Relaxed structures: Zr4AgGa

A uniaxial stress strained Zr4AgGa along [100]. Positive strain is tensile. The atoms and the rest of the lattice relaxed, so that the only stress is the imposed one.

Zr4AgGa (I422), relaxed in HISS:
{"group": "I422", "cell": {"a": 7.009, "c": 5.095}, "sites": [["Ag", "2a", 0, 0, 0], ["Ga", "2b", 0, 0, 0.5], ["Zr", "8j", 0.1502, 0.3498, 0.25]]}

Zr4AgGa (I422), -0.8% uniaxial strain along [100], relaxed in r2SCAN:
{"group": "I222", "cell": {"a": 5.196, "b": 6.887, "c": 6.954}, "sites": [["Ag", "2a", 0, 0, 0], ["Ga", "2b", 0, 0.5, 0.5], ["Zr", "8k", 0.2499, 0.1513, 0.348]]}

Zr4AgGa (I422), -0.8% uniaxial strain along [100], relaxed in PBEsol:
{"group": "I222", "cell": {"a": 5.126, "b": 6.816, "c": 6.887}, "sites": [["Ag", "2a", 0, 0, 0], ["Ga", "2b", 0, 0.5, 0.5], ["Zr", "8k", 0.25, 0.3486, 0.8476]]}

Zr4AgGa (I422), -0.8% uniaxial strain along [100], relaxed in HSE06:
{"group": "I222", "cell": {"a": 5.119, "b": 6.95, "c": 7.007}, "sites": [["Ag", "2a", 0, 0, 0], ["Ga", "2b", 0, 0.5, 0.5], ["Zr", "8k", 0.2499, 0.1501, 0.3493]]}

Zr4AgGa (I422), -0.8% uniaxial strain along [100], relaxed in HISS:
{"group": "I222", "cell": {"a": 5.131, "b": 6.957, "c": 7.003}, "sites": [["Ag", "2a", 0, 0, 0], ["Ga", "2b", 0, 0.5, 0.5], ["Zr", "8k", 0.2499, 0.1501, 0.3494]]}

Zr4AgGa (I422), -1.6% uniaxial strain along [100], relaxed in r2SCAN:
{"group": "I222", "cell": {"a": 5.226, "b": 6.832, "c": 6.96}, "sites": [["Ag", "2a", 0, 0, 0], ["Ga", "2b", 0, 0.5, 0.5], ["Zr", "8k", 0.2499, 0.1509, 0.3475]]}

Zr4AgGa (I422), -1.6% uniaxial strain along [100], relaxed in PBEsol:
{"group": "I222", "cell": {"a": 5.148, "b": 6.761, "c": 6.9}, "sites": [["Ag", "2a", 0, 0, 0], ["Ga", "2b", 0, 0.5, 0.5], ["Zr", "8k", 0.2499, 0.3491, 0.8471]]}

Zr4AgGa (I422), -1.6% uniaxial strain along [100], relaxed in HSE06:
{"group": "I222", "cell": {"a": 5.151, "b": 6.894, "c": 7.008}, "sites": [["Ag", "2a", 0, 0, 0], ["Ga", "2b", 0, 0.5, 0.5], ["Zr", "8k", 0.2499, 0.1499, 0.3488]]}

Zr4AgGa (I422), -1.6% uniaxial strain along [100], relaxed in HISS:
{"group": "I222", "cell": {"a": 5.177, "b": 6.901, "c": 6.991}, "sites": [["Ag", "2a", 0, 0, 0], ["Ga", "2b", 0, 0.5, 0.5], ["Zr", "8k", 0.2498, 0.1501, 0.3489]]}

Zr4AgGa (I422), -2.4% uniaxial strain along [100], relaxed in r2SCAN:
{"group": "I222", "cell": {"a": 5.264, "b": 6.776, "c": 6.959}, "sites": [["Ag", "2a", 0, 0, 0], ["Ga", "2b", 0, 0.5, 0.5], ["Zr", "8k", 0.25, 0.1507, 0.347]]}

Zr4AgGa (I422), -2.4% uniaxial strain along [100], relaxed in PBEsol:
{"group": "I222", "cell": {"a": 5.178, "b": 6.706, "c": 6.906}, "sites": [["Ag", "2a", 0, 0, 0], ["Ga", "2b", 0, 0.5, 0.5], ["Zr", "8k", 0.2499, 0.3495, 0.8466]]}

Zr4AgGa (I422), -2.4% uniaxial strain along [100], relaxed in HSE06:
{"group": "I222", "cell": {"a": 5.187, "b": 6.838, "c": 7.011}, "sites": [["Ag", "2a", 0, 0, 0], ["Ga", "2b", 0, 0.5, 0.5], ["Zr", "8k", 0.2497, 0.1497, 0.3482]]}

Zr4AgGa (I422), -2.4% uniaxial strain along [100], relaxed in HISS:
{"group": "I222", "cell": {"a": 5.213, "b": 6.844, "c": 6.995}, "sites": [["Ag", "2a", 0, 0, 0], ["Ga", "2b", 0, 0.5, 0.5], ["Zr", "8k", 0.2497, 0.15, 0.3483]]}

Zr4AgGa (I422), -2.4% uniaxial strain along [100], other dimensions held, relaxed in r2SCAN:
{"group": "I222", "cell": {"a": 5.173, "b": 6.776, "c": 6.943}, "sites": [["Ag", "2a", 0, 0, 0], ["Ga", "2b", 0, 0.5, 0.5], ["Zr", "8k", 0.2499, 0.1507, 0.3473]]}

Zr4AgGa (I422), -2.4% uniaxial strain along [100], other dimensions held, relaxed in PBEsol:
{"group": "I222", "cell": {"a": 5.108, "b": 6.706, "c": 6.871}, "sites": [["Ag", "2a", 0, 0, 0], ["Ga", "2b", 0, 0.5, 0.5], ["Zr", "8k", 0.2499, 0.3493, 0.847]]}

Zr4AgGa (I422), -2.4% uniaxial strain along [100], other dimensions held, relaxed in HSE06:
{"group": "I222", "cell": {"a": 5.09, "b": 6.838, "c": 7.006}, "sites": [["Ag", "2a", 0, 0, 0], ["Ga", "2b", 0, 0.5, 0.5], ["Zr", "8k", 0.2498, 0.1497, 0.3485]]}

Zr4AgGa (I422), -2.4% uniaxial strain along [100], other dimensions held, relaxed in HISS:
{"group": "I222", "cell": {"a": 5.089, "b": 6.844, "c": 7.013}, "sites": [["Ag", "2a", 0, 0, 0], ["Ga", "2b", 0, 0.5, 0.5], ["Zr", "8k", 0.2497, 0.1497, 0.3487]]}
